Computed properties of C6Br3Cl3 (C2/c)

C6Br3Cl3 was built from C6H3F3 (C2/c) by replacing H by Br, then replacing F by Cl.

How was it computed?
VASP relaxed the cell in r2SCAN+D3(BJ), with PBE PAW potentials (C, Cl, Br), a 520 eV cutoff, Gaussian smearing of 0.02 eV. That geometry also served for the hybrid HSE06+D3(BJ) (VASP). A copy was also relaxed with rev-vdW-DF2 (Quantum ESPRESSO).

Computing times, on virtual CPUs of a shared Intel Xeon server
Method | k-points | One run
r2SCAN+D3(BJ) (VASP) | 3×3×3 | not given
r2SCAN+D3(BJ) (GPAW) | 3×3×3 | 26 min on 8 CPUs
rev-vdW-DF2 (Quantum ESPRESSO) | 3×3×3 | not given
HSE06+D3(BJ) (VASP) | 2×2×2 | not given
One run is the wall time to compute the 24-atom cell from scratch, at fixed geometry with those k-points, plus any analysis of its bands, orbitals and charges, which differs between methods.

A machine-learned potential finds that this structure, once disturbed, distorts and gains at least 6 meV per atom. The formation energy's elemental references include the Br2 molecule and diamond-cubic C.

Where are the atoms?
Monoclinic, C2/c (No. 15), with a = 10.618 Å, b = 14.573 Å, c = 7.804 Å, β = 125.3°
Br 4e (0, 0.2125, 3/4), 8f (0.2009, 0.4014, 0.167)
C 4e (0, 0.1085, 1/4), 4e (0, 0.0837, 3/4), 8f (0.1262, 0.0605, 0.282), 8f (0.1269, 0.0356, 0.784)
Cl 4e (0, 0.2253, 1/4), 8f (0.2774, 0.1205, 0.317)

What does the calculation predict?
Property | r2SCAN+D3(BJ) | HSE06+D3(BJ) | rev-vdW-DF2
Band gap (eV) | 2.81 | 3.69 | 2.33
Formation energy (eV/atom) | −0.061 | n/a | −0.024
Volume per atom (Å³) | 20.54 | n/a | 20.53
Harmonic-mean electron mass (m_e) | 0.648 | n/a | 0.626
Harmonic-mean hole mass (m_e) | 2.20 | n/a | 2.13

In r2SCAN+D3(BJ) the gap is indirect; the valence edge is mainly C p, Br p and Cl p. The machine-learned potential SevenNet-l3i5+D3(BJ) has no result, as it relaxes the crystal to another structure.